Relaxed structures: BaCaF2I2

In BaCaF2I2, every I atom was replaced by Cl or Br. Each began in the structure of BaCaF2I2, and the atoms and the lattice relaxed within its symmetry.

BaCaF2I2 (R3m), unstable to distortion according to a learned potential, relaxed in PBEsol (Quantum ESPRESSO):
{"group": "R3m", "cell": {"a": 4.238, "c": 33.415}, "sites": [["Ba", "3a", 0, 0, 0.5184], ["Ca", "3a", 0, 0, 0.0181], ["F", "3a", 0, 0, 0.3615], ["F", "3a", 0, 0, 0.8659], ["I", "3a", 0, 0, 0.1128], ["I", "3a", 0, 0, 0.6233]]}

BaCaF2Br2 (R3m), held on the lattice of BaCaF2I2, relaxed in PBEsol (Quantum ESPRESSO):
{"group": "R3m", "cell": {"a": 4.238, "c": 33.415}, "sites": [["Ba", "3a", 0, 0, 0.4872], ["Br", "3a", 0, 0, 0.3701], ["Br", "3a", 0, 0, 0.8847], ["Ca", "3a", 0, 0, 0.9836], ["F", "3a", 0, 0, 0.1368], ["F", "3a", 0, 0, 0.6376]]}
